Relaxed structures: Zr4GaPN2

One point defect at a time was put into Zr4GaPN2: Ga-on-N antisite; P vacancy; P interstitial. The perfect cell has 32 atoms. Its lattice was held, and the atoms relaxed.

Zr4GaPN2 (P-6m2), relaxed in r2SCAN+SOC:
{"group": "P-6m2", "cell": {"a": 3.345, "c": 12.954}, "sites": [["Ga", "1a", 0, 0, 0], ["N", "2h", "1/3", "2/3", 0.2633], ["P", "1f", "2/3", "1/3", 0.5], ["Zr", "2g", 0, 0, 0.3622], ["Zr", "2i", "2/3", "1/3", 0.1702]]}

A neutral Ga-on-N antisite in Zr4GaPN2 (P-6m2), 32-atom cell, relaxed in r2SCAN:
{"group": "P3m1", "cell": {"a": 6.687, "c": 12.959}, "sites": [["Ga", "1a", 0, 0, 0.2591], ["Ga", "1c", "2/3", "1/3", 0.9907], ["Ga", "3d", 0.1782, 0.3564, 0.9981], ["N", "1a", 0, 0, 0.7388], ["N", "3d", 0.5011, 0.0021, 0.7371], ["N", "3d", 0.5013, 0.0025, 0.2628], ["P", "1b", "1/3", "2/3", 0.5091], ["P", "3d", 0.3355, 0.1677, 0.5023], ["Zr", "1b", "1/3", "2/3", 0.1741], ["Zr", "1b", "1/3", "2/3", 0.8251], ["Zr", "1c", "2/3", "1/3", 0.362], ["Zr", "1c", "2/3", "1/3", 0.6407], ["Zr", "3d", 0.1651, 0.3302, 0.6394], ["Zr", "3d", 0.1763, 0.3526, 0.3699], ["Zr", "3d", 0.3317, 0.1659, 0.8315], ["Zr", "3d", 0.3611, 0.1806, 0.159]]}

A neutral Ga-on-N antisite in Zr4GaPN2 (P-6m2), 32-atom cell, relaxed in PBEsol:
{"group": "P3m1", "cell": {"a": 6.615, "c": 12.914}, "sites": [["Ga", "1a", 0, 0, 0.2593], ["Ga", "1c", "2/3", "1/3", 0.9905], ["Ga", "3d", 0.175, 0.35, 0.9981], ["N", "1a", 0, 0, 0.7389], ["N", "3d", 0.5007, 0.0014, 0.7378], ["N", "3d", 0.5008, 0.0015, 0.2623], ["P", "1b", "1/3", "2/3", 0.509], ["P", "3d", 0.3352, 0.1676, 0.5022], ["Zr", "1b", "1/3", "2/3", 0.1736], ["Zr", "1b", "1/3", "2/3", 0.826], ["Zr", "1c", "2/3", "1/3", 0.3615], ["Zr", "1c", "2/3", "1/3", 0.6411], ["Zr", "3d", 0.1652, 0.3305, 0.6399], ["Zr", "3d", 0.1767, 0.3534, 0.3697], ["Zr", "3d", 0.3319, 0.166, 0.8307], ["Zr", "3d", 0.3618, 0.1809, 0.1593]]}

A neutral Ga-on-N antisite in Zr4GaPN2 (P-6m2), 32-atom cell, relaxed in r2SCAN+SOC:
{"group": "P3m1", "cell": {"a": 6.69, "c": 12.954}, "sites": [["Ga", "1a", 0, 0, 0.2591], ["Ga", "1c", "2/3", "1/3", 0.9907], ["Ga", "3d", 0.1783, 0.3565, 0.9981], ["N", "1a", 0, 0, 0.7388], ["N", "3d", 0.5011, 0.0022, 0.7371], ["N", "3d", 0.5013, 0.0026, 0.2628], ["P", "1b", "1/3", "2/3", 0.5091], ["P", "3d", 0.3355, 0.1677, 0.5023], ["Zr", "1b", "1/3", "2/3", 0.1741], ["Zr", "1b", "1/3", "2/3", 0.8251], ["Zr", "1c", "2/3", "1/3", 0.362], ["Zr", "1c", "2/3", "1/3", 0.6407], ["Zr", "3d", 0.1651, 0.3302, 0.6394], ["Zr", "3d", 0.1763, 0.3526, 0.3699], ["Zr", "3d", 0.3317, 0.1659, 0.8316], ["Zr", "3d", 0.3611, 0.1806, 0.159]]}

A neutral P vacancy in Zr4GaPN2 (P-6m2), 32-atom cell, relaxed in r2SCAN:
{"group": "P-6m2", "cell": {"a": 6.687, "c": 12.959}, "sites": [["Ga", "1c", "1/3", "2/3", 0], ["Ga", "3j", 0.3148, 0.1574, 0], ["N", "2i", "2/3", "1/3", 0.265], ["N", "6n", 0.1679, 0.3359, 0.2652], ["P", "3k", 0.5007, 0.0014, 0.5], ["Zr", "2g", 0, 0, 0.1748], ["Zr", "2h", "1/3", "2/3", 0.3623], ["Zr", "6n", 0.337, 0.1685, 0.3622], ["Zr", "6n", 0.5001, 0.0002, 0.1695]]}

A neutral P vacancy in Zr4GaPN2 (P-6m2), 32-atom cell, relaxed in PBEsol:
{"group": "P-6m2", "cell": {"a": 6.615, "c": 12.914}, "sites": [["Ga", "1c", "1/3", "2/3", 0], ["Ga", "3j", 0.3203, 0.1601, 0], ["N", "2i", "2/3", "1/3", 0.2655], ["N", "6n", 0.1673, 0.3346, 0.2647], ["P", "3k", 0.5008, 0.0016, 0.5], ["Zr", "2g", 0, 0, 0.1741], ["Zr", "2h", "1/3", "2/3", 0.3622], ["Zr", "6n", 0.3366, 0.1683, 0.362], ["Zr", "6n", 0.5001, 0.0003, 0.1706]]}

A neutral P vacancy in Zr4GaPN2 (P-6m2), 32-atom cell, relaxed in r2SCAN+SOC:
{"group": "P-6m2", "cell": {"a": 6.69, "c": 12.954}, "sites": [["Ga", "1c", "1/3", "2/3", 0], ["Ga", "3j", 0.3148, 0.1574, 0], ["N", "2i", "2/3", "1/3", 0.265], ["N", "6n", 0.168, 0.3359, 0.2652], ["P", "3k", 0.5007, 0.0014, 0.5], ["Zr", "2g", 0, 0, 0.1748], ["Zr", "2h", "1/3", "2/3", 0.3623], ["Zr", "6n", 0.337, 0.1685, 0.3622], ["Zr", "6n", 0.5001, 0.0002, 0.1695]]}

A neutral P interstitial in Zr4GaPN2 (P-6m2), 32-atom cell, relaxed in r2SCAN:
{"group": "P-6", "cell": {"a": 6.687, "c": 12.959}, "sites": [["Ga", "1e", "2/3", "1/3", 0], ["Ga", "3j", 0.1074, 0.4285, 0], ["N", "2g", 0, 0, 0.265], ["N", "6l", 0.5034, 0.0112, 0.2645], ["P", "1a", 0, 0, 0], ["P", "1d", "1/3", "2/3", 0.5], ["P", "3k", 0.3305, 0.1655, 0.5], ["Zr", "2h", "1/3", "2/3", 0.181], ["Zr", "2i", "2/3", "1/3", 0.3619], ["Zr", "6l", 0.1662, 0.3338, 0.3614], ["Zr", "6l", 0.3307, 0.1714, 0.1646]]}

A neutral P interstitial in Zr4GaPN2 (P-6m2), 32-atom cell, relaxed in PBEsol:
{"group": "P-6", "cell": {"a": 6.615, "c": 12.914}, "sites": [["Ga", "1e", "2/3", "1/3", 0], ["Ga", "3j", 0.1097, 0.4255, 0], ["N", "2g", 0, 0, 0.2641], ["N", "6l", 0.5023, 0.0094, 0.2636], ["P", "1a", 0, 0, 0], ["P", "1d", "1/3", "2/3", 0.5], ["P", "3k", 0.3311, 0.1657, 0.5], ["Zr", "2h", "1/3", "2/3", 0.1808], ["Zr", "2i", "2/3", "1/3", 0.3614], ["Zr", "6l", 0.1661, 0.3332, 0.3611], ["Zr", "6l", 0.3307, 0.1715, 0.1654]]}

A neutral P interstitial in Zr4GaPN2 (P-6m2), 32-atom cell, relaxed in r2SCAN+SOC:
{"group": "P-6", "cell": {"a": 6.69, "c": 12.954}, "sites": [["Ga", "1e", "2/3", "1/3", 0], ["Ga", "3j", 0.1075, 0.4286, 0], ["N", "2g", 0, 0, 0.265], ["N", "6l", 0.5034, 0.0112, 0.2645], ["P", "1a", 0, 0, 0], ["P", "1d", "1/3", "2/3", 0.5], ["P", "3k", 0.3305, 0.1655, 0.5], ["Zr", "2h", "1/3", "2/3", 0.181], ["Zr", "2i", "2/3", "1/3", 0.3618], ["Zr", "6l", 0.1662, 0.3338, 0.3614], ["Zr", "6l", 0.3307, 0.1715, 0.1646]]}
